Relaxed structures: KLaZrSnO6

The Zr and Sn atoms of KLaZrSnO6 were arranged in different patterns on the sites that they share. All patterns used one cell of 20 atoms with 4 of these sites, and the atoms and the lattice relaxed.

KLaZrSnO6 (P-42c), unstable to distortion according to a learned potential, relaxed in PBEsol (VASP):
{"group": "P-42c", "cell": {"a": 5.683, "c": 8.333}, "sites": [["K", "2b", 0, 0.5, 0.75], ["La", "2d", 0, 0.5, 0.25], ["O", "2a", 0, 0, 0.25], ["O", "2c", 0.5, 0.5, 0.25], ["O", "8n", 0.19, 0.3075, 0.478], ["Sn", "2e", 0, 0, 0], ["Zr", "2f", 0.5, 0.5, 0]]}

KLaZrSnO6 (P-421m), relaxed in PBEsol (VASP):
{"group": "P-42_1m", "cell": {"a": 5.701, "c": 8.283}, "sites": [["K", "2c", 0, 0.5, 0.748], ["La", "2c", 0, 0.5, 0.2542], ["O", "4d", 0, 0, 0.2516], ["O", "4e", 0.1869, 0.6869, 0.026], ["O", "4e", 0.1939, 0.3061, 0.4793], ["Sn", "2b", 0, 0, 0.5], ["Zr", "2a", 0, 0, 0]]}
